Tetragonal CsMg2Zn2As3 from first principles

The starting structure is a calculated one from the Open Quantum Materials Database.

How was it computed?
The geometry is from PBEsol (VASP, 450 eV cutoff) under symmetry constraints. Single-point runs followed with G0W0@r2SCAN (VASP).

Computing times, on virtual CPUs of a shared Intel Xeon server
Method | k-points | One run
PBEsol (VASP) | 6×6×3 | not given
r2SCAN (GPAW) | 6×6×3 | 3.8 min on 4 CPUs
TASK (GPAW) | 6×6×3 | 3.9 min on 2 CPUs
HSE06 (VASP) | 4×4×2 | not given
G0W0@r2SCAN (VASP) | 4×4×2 | not given
evGW@r2SCAN (VASP) | 2×2×1 | not given
One run is the wall time to compute the 8-atom cell from scratch, at fixed geometry with those k-points, plus any analysis of its bands, orbitals and charges, which differs between methods. Semilocal runs correct the energies, forces and stresses of HSE06 (VASP) for a coarse k-mesh, and a single run's time leaves them out.

The G0W0@r2SCAN gap is rough, as its basis and k-mesh aren't fully converged.

Where are the atoms?
The crystal is tetragonal (P-4m2). Its primitive cell in JSON:
{"lattice_angstrom": [[4.2801, 0.0, 0.0], [0.0, 4.2801, 0.0], [0.0, 0.0, 10.5819]], "species": ["Mg", "Mg", "Zn", "Zn", "As", "As", "As", "Cs"], "fractional": [[0.0, 0.5, 0.3482], [0.5, 0.0, 0.6518], [0.0, 0.5, 0.6617], [0.5, 0.0, 0.3383], [0.0, 0.0, 0.5], [0.5, 0.5, 0.2119], [0.5, 0.5, 0.7881], [0.0, 0.0, 0.0]]}

What is known of its stability?
At 0 K, PBEsol finds no imaginary vibration at the zone centre.

What does the calculation predict?
Band gap (eV): PBEsol gives 0.89, G0W0@r2SCAN gives 1.65
Formation energy (eV/atom): PBEsol gives −0.477
Volume per atom (Å³): PBEsol gives 24.23
Bulk modulus (GPa): PBEsol gives 34

In PBEsol the gap is indirect; the valence edge is mainly As p; the conduction edge is mainly Zn p and As s. evGW@r2SCAN tends to overestimate gaps. The self-consistent evGW@r2SCAN in the program VASP gives a band gap of 1.33 eV. r2SCAN in the program GPAW disagrees on the formation energy, giving −0.635 eV/atom. The hybrid HSE06 in the program VASP disagrees on the formation energy, giving −0.612 eV/atom.